Relaxed structures: Ti7In4

A uniaxial stress strained Ti7In4 along [0001]. Positive strain is tensile. The atoms and the rest of the lattice relaxed, so that the only stress is the imposed one.

Ti7In4 (R-3m), -0.5% uniaxial strain along [0001], spin-polarized, relaxed in PBEsol (VASP):
{"group": "R-3m", "cell": {"a": 5.65, "c": 22.138}, "sites": [["In", "6c", 0, 0, 0.1201], ["In", "6c", 0, 0, 0.3325], ["Ti", "3a", 0, 0, 0], ["Ti", "18h", 0.0045, 0.5022, 0.109]]}

Ti7In4 (R-3m), +0.5% uniaxial strain along [0001], spin-polarized, relaxed in PBEsol (VASP):
{"group": "R-3m", "cell": {"a": 5.637, "c": 22.361}, "sites": [["In", "6c", 0, 0, 0.12], ["In", "6c", 0, 0, 0.3326], ["Ti", "3a", 0, 0, 0], ["Ti", "18h", 0.0039, 0.502, 0.109]]}

Ti7In4 (R-3m), +1% uniaxial strain along [0001], spin-polarized, relaxed in PBEsol (VASP):
{"group": "R-3m", "cell": {"a": 5.63, "c": 22.472}, "sites": [["In", "6c", 0, 0, 0.12], ["In", "6c", 0, 0, 0.3326], ["Ti", "3a", 0, 0, 0], ["Ti", "18h", 0.0037, 0.5018, 0.109]]}

Ti7In4 (R-3m), +1% uniaxial strain along [0001], other dimensions held, spin-polarized, relaxed in PBEsol (VASP):
{"group": "R-3m", "cell": {"a": 5.643, "c": 22.472}, "sites": [["In", "6c", 0, 0, 0.12], ["In", "6c", 0, 0, 0.3326], ["Ti", "3a", 0, 0, 0], ["Ti", "18h", 0.0038, 0.5019, 0.1091]]}
